Relaxed structures: Ge11Si

The amount of Ga in Ge11Si was varied, by putting it in place of one Ge atom (site 9 of 11) in cells of 36 and 12 atoms. In each cell the atoms and the lattice relaxed.

Ga substituting for Ge (site 9 of 11) in Ge11Si (P3m1), 3.03% Ga, relaxed in PBEsol (GPAW):
{"group": "P31m", "cell": {"a": 6.946, "c": 19.556}, "sites": [["Ga", "1a", 0, 0, 0.2937], ["Ge", "1a", 0, 0, 0.1684], ["Ge", "1a", 0, 0, 0.6647], ["Ge", "1a", 0, 0, 0.7904], ["Ge", "2b", "1/3", "2/3", 0.1685], ["Ge", "2b", "1/3", "2/3", 0.295], ["Ge", "2b", "1/3", "2/3", 0.6644], ["Ge", "2b", "1/3", "2/3", 0.7903], ["Ge", "3c", 0, 0.3316, 0.3339], ["Ge", "3c", 0, 0.3328, 0.9582], ["Ge", "3c", 0, 0.3332, 0.8322], ["Ge", "3c", 0, 0.3351, 0.4601], ["Ge", "3c", 0, 0.6658, 0.0001], ["Ge", "3c", 0, 0.6671, 0.6224], ["Ge", "3c", 0, 0.6679, 0.1261], ["Si", "3c", 0, 0.6677, 0.4992]]}

Ga substituting for Ge (site 9 of 11) in Ge11Si (P3m1), 9.09% Ga, relaxed in PBEsol (GPAW):
12
Lattice="3.9933 0 0 -1.9967 3.4583 0 0 0 19.7905" pbc="T T T"
Ge 0 0 0.015
Ge 0 2.306 0.858
Ge 0 2.306 3.32
Ge 1.997 1.153 4.158
Ge 1.997 1.153 6.62
Ge 0 0 7.457
Si 0 0 9.868
Ge 0 2.306 10.654
Ge 0 2.306 13.105
Ga 1.997 1.153 14.016
Ge 1.997 1.153 16.484
Ge 0 0 17.345
